Relaxed structures: TiSn3S6Se2

One point defect at a time was put into TiSn3S6Se2: S vacancy; Se-on-Sn antisite; Li interstitial. The perfect cell has 24 atoms. Its lattice was held, and the atoms relaxed.

TiSn3S6Se2 (R-3m), relaxed in LAK (VASP):
{"group": "R-3m", "cell": {"a": 7.6, "c": 17.608}, "sites": [["S", "18h", 0.0251, 0.5125, 0.2483], ["Se", "6c", 0, 0, 0.243], ["Sn", "9e", 0, 0.5, 0], ["Ti", "3b", 0, 0, 0.5]]}

A neutral S vacancy in TiSn3S6Se2 (R-3m), 24-atom cell, relaxed in r2SCAN (VASP):
23
Lattice="-3.7661 6.523 0 7.5321 0 0 3.7661 2.1743 -11.6333" pbc="T T T"
Sn 7.773 2.245 -11.613
Sn 5.423 5.265 -11.392
S 3.413 4.568 -10.187
Se 7.479 4.429 -10.063
S 2.103 7.818 -10.062
S 5.552 7.499 -10.009
Ti 3.604 6.634 -8.777
Se 3.778 2.119 -7.387
S 1.982 5.519 -7.284
S 5.446 5.496 -7.343
S 7.52 2.085 -7.236
Sn 5.598 7.555 -5.86
Sn 3.766 4.312 -5.825
Sn 1.925 7.596 -5.804
S -0.028 6.393 -4.412
S 2.085 3.064 -4.277
S 5.437 3.114 -4.237
Se 3.753 6.449 -4.187
Ti 3.761 1.715 -3.094
S 5.547 1.274 -1.621
Se 0.509 4.466 -1.608
S 2.106 1.17 -1.478
Sn -1.991 3.625 -0.206

A neutral S vacancy in TiSn3S6Se2 (R-3m), 24-atom cell, relaxed in PBEsol (VASP):
23
Lattice="-3.7456 6.4877 0 7.4913 0 0 3.7456 2.1626 -11.4304" pbc="T T T"
Sn 7.744 2.228 -11.417
Sn 5.4 5.233 -11.188
S 3.396 4.509 -9.973
S 2.07 7.776 -9.892
Se 7.457 4.408 -9.835
S 5.534 7.45 -9.806
Ti 3.575 6.587 -8.618
Se 3.761 2.108 -7.31
S 5.419 5.475 -7.261
S 1.957 5.485 -7.176
S 7.466 2.096 -7.146
Sn 5.562 7.534 -5.764
Sn 5.654 1.08 -5.695
Sn 3.753 4.299 -5.722
S -0.04 6.334 -4.322
S 2.068 3.071 -4.168
S 5.403 3.119 -4.121
Se 3.735 6.441 -4.069
Ti 3.725 1.703 -3.045
S 5.544 1.263 -1.632
Se 0.498 4.426 -1.637
S 2.08 1.154 -1.465
Sn -1.945 3.575 -0.188

A neutral Se-on-Sn antisite in TiSn3S6Se2 (R-3m), 24-atom cell, relaxed in r2SCAN (VASP):
{"group": "C2/m", "cell": {"a": 13.046, "b": 7.532, "c": 12.42, "beta": 110.5}, "sites": [["S", "4i", 0.1336, 0, 0.8731], ["S", "4i", 0.1373, 0.5, 0.3719], ["S", "8j", 0.1269, 0.2268, 0.6268], ["S", "8j", 0.1332, 0.268, 0.1295], ["Se", "2c", 0, 0, 0.5], ["Se", "4i", 0.1212, 0.5, 0.8629], ["Se", "4i", 0.1214, 0, 0.3627], ["Sn", "2b", 0, 0.5, 0], ["Sn", "4e", 0.25, 0.25, 0], ["Sn", "4f", 0.25, 0.25, 0.5], ["Ti", "4i", 0.2442, 0, 0.7492]]}

A neutral Se-on-Sn antisite in TiSn3S6Se2 (R-3m), 24-atom cell, relaxed in PBEsol (VASP):
{"group": "C2/m", "cell": {"a": 12.975, "b": 7.491, "c": 12.221, "beta": 110.73}, "sites": [["S", "4i", 0.1317, 0, 0.8717], ["S", "4i", 0.1357, 0.5, 0.3694], ["S", "8j", 0.1258, 0.2269, 0.6283], ["S", "8j", 0.1335, 0.2661, 0.1323], ["Se", "2c", 0, 0, 0.5], ["Se", "4i", 0.1193, 0, 0.3588], ["Se", "4i", 0.1197, 0.5, 0.8588], ["Sn", "2b", 0, 0.5, 0], ["Sn", "4e", 0.25, 0.25, 0], ["Sn", "4f", 0.25, 0.25, 0.5], ["Ti", "4i", 0.2442, 0, 0.7494]]}

A neutral Se-on-Sn antisite in TiSn3S6Se2 (R-3m), 24-atom cell, relaxed in vdW-DF2 (SIESTA):
{"group": "C2/m", "cell": {"a": 13.697, "b": 7.908, "c": 12.722, "beta": 111.03}, "sites": [["S", "4i", 0.1312, 0, 0.8692], ["S", "4i", 0.1394, 0.5, 0.3672], ["S", "8j", 0.1289, 0.2281, 0.6321], ["S", "8j", 0.1367, 0.2716, 0.134], ["Se", "2c", 0, 0, 0.5], ["Se", "4i", 0.1196, 0.5, 0.8569], ["Se", "4i", 0.121, 0, 0.3549], ["Sn", "2b", 0, 0.5, 0], ["Sn", "4e", 0.25, 0.25, 0], ["Sn", "4f", 0.25, 0.25, 0.5], ["Ti", "4i", 0.2365, 0, 0.7489]]}

A neutral Li interstitial in TiSn3S6Se2 (R-3m), 24-atom cell, relaxed in r2SCAN (VASP):
{"group": "R-3m", "cell": {"a": 7.532, "c": 34.9}, "sites": [["Li", "3a", 0, 0, 0], ["S", "18h", 0.0197, 0.5098, 0.3757], ["S", "18h", 0.0227, 0.5114, 0.8767], ["Se", "6c", 0, 0, 0.1206], ["Se", "6c", 0, 0, 0.3795], ["Sn", "9d", 0, 0.5, 0.5], ["Sn", "9e", 0, 0.5, 0], ["Ti", "6c", 0, 0, 0.2478]]}

A neutral Li interstitial in TiSn3S6Se2 (R-3m), 24-atom cell, relaxed in PBEsol (VASP):
{"group": "R-3m", "cell": {"a": 7.491, "c": 34.291}, "sites": [["Li", "3a", 0, 0, 0], ["S", "18h", 0.0177, 0.5089, 0.3766], ["S", "18h", 0.0199, 0.5099, 0.8775], ["Se", "6c", 0, 0, 0.1192], ["Se", "6c", 0, 0, 0.381], ["Sn", "9d", 0, 0.5, 0.5], ["Sn", "9e", 0, 0.5, 0], ["Ti", "6c", 0, 0, 0.2478]]}

A neutral Li interstitial in TiSn3S6Se2 (R-3m), 24-atom cell, relaxed in LAK (VASP):
{"group": "R-3m", "cell": {"a": 7.6, "c": 35.216}, "sites": [["Li", "3a", 0, 0, 0], ["S", "18h", 0.0219, 0.5109, 0.3753], ["S", "18h", 0.0253, 0.5127, 0.8763], ["Se", "6c", 0, 0, 0.121], ["Se", "6c", 0, 0, 0.3792], ["Sn", "9d", 0, 0.5, 0.5], ["Sn", "9e", 0, 0.5, 0], ["Ti", "6c", 0, 0, 0.2479]]}

A neutral Li interstitial in TiSn3S6Se2 (R-3m), 24-atom cell, relaxed in vdW-DF2 (SIESTA):
{"group": "R-3m", "cell": {"a": 7.908, "c": 35.625}, "sites": [["Li", "3a", 0, 0, 0], ["S", "18h", 0.0217, 0.5108, 0.3769], ["S", "18h", 0.0257, 0.5128, 0.8785], ["Se", "6c", 0, 0, 0.1186], ["Se", "6c", 0, 0, 0.3814], ["Sn", "9d", 0, 0.5, 0.5], ["Sn", "9e", 0, 0.5, 0], ["Ti", "6c", 0, 0, 0.2474]]}
